Relaxed structures: WMoO6

One point defect at a time was put into WMoO6: Mo vacancy; W vacancy. The perfect cell has 32 atoms. Its lattice was held, and the atoms relaxed.

A neutral Mo vacancy in WMoO6 (P4mm), 32-atom cell, spin-polarized, relaxed in PBE (Quantum ESPRESSO):
{"group": "I4mm", "cell": {"a": 10.629, "c": 8.164}, "sites": [["Mo", "2a", 0, 0, 0.7293], ["Mo", "4b", 0, 0.5, 0.199], ["O", "2a", 0, 0, 0.2116], ["O", "2a", 0, 0, 0.5253], ["O", "4b", 0, 0.5, 0.4897], ["O", "8c", 0.1237, 0.1237, 0.2143], ["O", "8c", 0.1258, 0.1258, 0.7754], ["O", "8c", 0.2323, 0.2323, 0.4914], ["O", "16e", 0.1242, 0.3753, 0.7389], ["W", "8c", 0.2412, 0.2412, 0.2774]]}
